Relaxed structures: Si

Films of Si with (001) faces were cut to different thicknesses. Hydrogen caps every broken bond. The in-plane lattice was held at the bulk's, and all atoms relaxed.

The (001) surface of Si (Fd-3m), 4.1 Å film, hydrogen-capped, relaxed in PBE (GPAW):
7
Lattice="3.8716 0 0 0 3.8716 0 0 0 17.4318" pbc="T T F"
H 0.786 0 6.442
H 3.086 0 6.442
Si 1.936 0 7.375
Si 1.936 1.936 8.716
Si 0 1.936 10.057
H 0 0.786 10.99
H 0 3.086 10.99

The (001) surface of Si (Fd-3m), 15.0 Å film, hydrogen-capped, relaxed in PBE (GPAW):
15
Lattice="3.8716 0 0 0 3.8716 0 0 0 28.3693" pbc="T T F"
H 0.785 0 6.439
H 3.087 0 6.439
Si 1.936 0 7.373
Si 1.936 1.936 8.716
Si 0 1.936 10.083
Si 0 0 11.45
Si 1.936 0 12.817
Si 1.936 1.936 14.185
Si 0 1.936 15.552
Si 0 0 16.92
Si 1.936 0 18.286
Si 1.936 1.936 19.653
Si 0 1.936 20.996
H 0 0.785 21.93
H 0 3.087 21.93

The (001) surface of Si (Fd-3m), 20.5 Å film, hydrogen-capped, relaxed in PBE (GPAW):
19
Lattice="3.8716 0 0 0 3.8716 0 0 0 33.838" pbc="T T F"
H 0.785 0 6.437
H 3.087 0 6.437
Si 1.936 0 7.371
Si 1.936 1.936 8.714
Si 0 1.936 10.082
Si 0 0 11.448
Si 1.936 0 12.815
Si 1.936 1.936 14.183
Si 0 1.936 15.551
Si 0 0 16.919
Si 1.936 0 18.287
Si 1.936 1.936 19.655
Si 0 1.936 21.023
Si 0 0 22.39
Si 1.936 0 23.756
Si 1.936 1.936 25.124
Si 0 1.936 26.467
H 0 0.785 27.401
H 0 3.087 27.401
